Relaxed structures: Sc4NO3

In Sc4NO3, every Sc atom was replaced by Y or Lu. Each began in the structure of Sc4NO3, and the atoms and the lattice relaxed within its symmetry.

Sc4NO3 (Pm-3m), relaxed in PBEsol (our DFT code):
{"group": "Pm-3m", "cell": {"a": 4.422}, "sites": [["N", "1b", 0.5, 0.5, 0.5], ["O", "3d", 0, 0, 0.5], ["Sc", "1a", 0, 0, 0], ["Sc", "3c", 0, 0.5, 0.5]]}

Sc4NO3 (Pm-3m), relaxed in LDA (VASP):
{"group": "Pm-3m", "cell": {"a": 4.388}, "sites": [["N", "1b", 0.5, 0.5, 0.5], ["O", "3d", 0, 0, 0.5], ["Sc", "1a", 0, 0, 0], ["Sc", "3c", 0, 0.5, 0.5]]}

Sc4NO3 (Pm-3m), relaxed in GAM (VASP):
{"group": "Pm-3m", "cell": {"a": 4.516}, "sites": [["N", "1b", 0.5, 0.5, 0.5], ["O", "3d", 0, 0, 0.5], ["Sc", "1a", 0, 0, 0], ["Sc", "3c", 0, 0.5, 0.5]]}

Sc4NO3 (Pm-3m), relaxed in r2SCAN+rVV10 (VASP):
{"group": "Pm-3m", "cell": {"a": 4.457}, "sites": [["N", "1b", 0.5, 0.5, 0.5], ["O", "3d", 0, 0, 0.5], ["Sc", "1a", 0, 0, 0], ["Sc", "3c", 0, 0.5, 0.5]]}

Sc4NO3 (Pm-3m), relaxed in HSE06 (our DFT code):
{"group": "Pm-3m", "cell": {"a": 4.441}, "sites": [["N", "1b", 0.5, 0.5, 0.5], ["O", "3d", 0, 0, 0.5], ["Sc", "1a", 0, 0, 0], ["Sc", "3c", 0, 0.5, 0.5]]}

Sc4NO3 (Pm-3m), relaxed in vdW-DF-C09 (SIESTA):
{"group": "Pm-3m", "cell": {"a": 4.432}, "sites": [["N", "1b", 0.5, 0.5, 0.5], ["O", "3d", 0, 0, 0.5], ["Sc", "1a", 0, 0, 0], ["Sc", "3c", 0, 0.5, 0.5]]}

Y4NO3 (Pm-3m), relaxed in PBEsol (our DFT code):
{"group": "Pm-3m", "cell": {"a": 4.778}, "sites": [["N", "1b", 0.5, 0.5, 0.5], ["O", "3d", 0, 0, 0.5], ["Y", "1a", 0, 0, 0], ["Y", "3c", 0, 0.5, 0.5]]}

Y4NO3 (Pm-3m), relaxed in LDA (VASP):
{"group": "Pm-3m", "cell": {"a": 4.739}, "sites": [["N", "1b", 0.5, 0.5, 0.5], ["O", "3d", 0, 0, 0.5], ["Y", "1a", 0, 0, 0], ["Y", "3c", 0, 0.5, 0.5]]}

Y4NO3 (Pm-3m), relaxed in GAM (VASP):
{"group": "Pm-3m", "cell": {"a": 4.879}, "sites": [["N", "1b", 0.5, 0.5, 0.5], ["O", "3d", 0, 0, 0.5], ["Y", "1a", 0, 0, 0], ["Y", "3c", 0, 0.5, 0.5]]}

Y4NO3 (Pm-3m), relaxed in r2SCAN+rVV10 (VASP):
{"group": "Pm-3m", "cell": {"a": 4.806}, "sites": [["N", "1b", 0.5, 0.5, 0.5], ["O", "3d", 0, 0, 0.5], ["Y", "1a", 0, 0, 0], ["Y", "3c", 0, 0.5, 0.5]]}

Y4NO3 (Pm-3m), relaxed in HSE06 (our DFT code):
{"group": "Pm-3m", "cell": {"a": 4.799}, "sites": [["N", "1b", 0.5, 0.5, 0.5], ["O", "3d", 0, 0, 0.5], ["Y", "1a", 0, 0, 0], ["Y", "3c", 0, 0.5, 0.5]]}

Lu4NO3 (Pm-3m), relaxed in PBEsol (our DFT code):
{"group": "Pm-3m", "cell": {"a": 4.656}, "sites": [["Lu", "1a", 0, 0, 0], ["Lu", "3c", 0, 0.5, 0.5], ["N", "1b", 0.5, 0.5, 0.5], ["O", "3d", 0, 0, 0.5]]}

Lu4NO3 (Pm-3m), relaxed in LDA (VASP):
{"group": "Pm-3m", "cell": {"a": 4.616}, "sites": [["Lu", "1a", 0, 0, 0], ["Lu", "3c", 0, 0.5, 0.5], ["N", "1b", 0.5, 0.5, 0.5], ["O", "3d", 0, 0, 0.5]]}

Lu4NO3 (Pm-3m), relaxed in GAM (VASP):
{"group": "Pm-3m", "cell": {"a": 4.82}, "sites": [["Lu", "1a", 0, 0, 0], ["Lu", "3c", 0, 0.5, 0.5], ["N", "1b", 0.5, 0.5, 0.5], ["O", "3d", 0, 0, 0.5]]}

Lu4NO3 (Pm-3m), relaxed in r2SCAN+rVV10 (VASP):
{"group": "Pm-3m", "cell": {"a": 4.682}, "sites": [["Lu", "1a", 0, 0, 0], ["Lu", "3c", 0, 0.5, 0.5], ["N", "1b", 0.5, 0.5, 0.5], ["O", "3d", 0, 0, 0.5]]}

Lu4NO3 (Pm-3m), relaxed in HSE06 (our DFT code):
{"group": "Pm-3m", "cell": {"a": 4.697}, "sites": [["Lu", "1a", 0, 0, 0], ["Lu", "3c", 0, 0.5, 0.5], ["N", "1b", 0.5, 0.5, 0.5], ["O", "3d", 0, 0, 0.5]]}

Lu4NO3 (Pm-3m), relaxed in vdW-DF-C09 (SIESTA):
{"group": "Pm-3m", "cell": {"a": 4.668}, "sites": [["Lu", "1a", 0, 0, 0], ["Lu", "3c", 0, 0.5, 0.5], ["N", "1b", 0.5, 0.5, 0.5], ["O", "3d", 0, 0, 0.5]]}

Lu4NO3 (Pm-3m), held on the lattice of Sc4NO3, relaxed in r2SCAN (our DFT code):
{"group": "Pm-3m", "cell": {"a": 4.454}, "sites": [["Lu", "1a", 0, 0, 0], ["Lu", "3c", 0, 0.5, 0.5], ["N", "1b", 0.5, 0.5, 0.5], ["O", "3d", 0, 0, 0.5]]}

Lu4NO3 (Pm-3m), held on the lattice of Sc4NO3, relaxed in PBEsol (our DFT code):
{"group": "Pm-3m", "cell": {"a": 4.422}, "sites": [["Lu", "1a", 0, 0, 0], ["Lu", "3c", 0, 0.5, 0.5], ["N", "1b", 0.5, 0.5, 0.5], ["O", "3d", 0, 0, 0.5]]}

Lu4NO3 (Pm-3m), held on the lattice of Sc4NO3, relaxed in LDA (VASP):
{"group": "Pm-3m", "cell": {"a": 4.388}, "sites": [["Lu", "1a", 0, 0, 0], ["Lu", "3c", 0, 0.5, 0.5], ["N", "1b", 0.5, 0.5, 0.5], ["O", "3d", 0, 0, 0.5]]}

Lu4NO3 (Pm-3m), held on the lattice of Sc4NO3, relaxed in GAM (VASP):
{"group": "Pm-3m", "cell": {"a": 4.516}, "sites": [["Lu", "1a", 0, 0, 0], ["Lu", "3c", 0, 0.5, 0.5], ["N", "1b", 0.5, 0.5, 0.5], ["O", "3d", 0, 0, 0.5]]}

Lu4NO3 (Pm-3m), held on the lattice of Sc4NO3, relaxed in r2SCAN+rVV10 (VASP):
{"group": "Pm-3m", "cell": {"a": 4.457}, "sites": [["Lu", "1a", 0, 0, 0], ["Lu", "3c", 0, 0.5, 0.5], ["N", "1b", 0.5, 0.5, 0.5], ["O", "3d", 0, 0, 0.5]]}

Lu4NO3 (Pm-3m), held on the lattice of Sc4NO3, relaxed in HSE06 (our DFT code):
{"group": "Pm-3m", "cell": {"a": 4.441}, "sites": [["Lu", "1a", 0, 0, 0], ["Lu", "3c", 0, 0.5, 0.5], ["N", "1b", 0.5, 0.5, 0.5], ["O", "3d", 0, 0, 0.5]]}
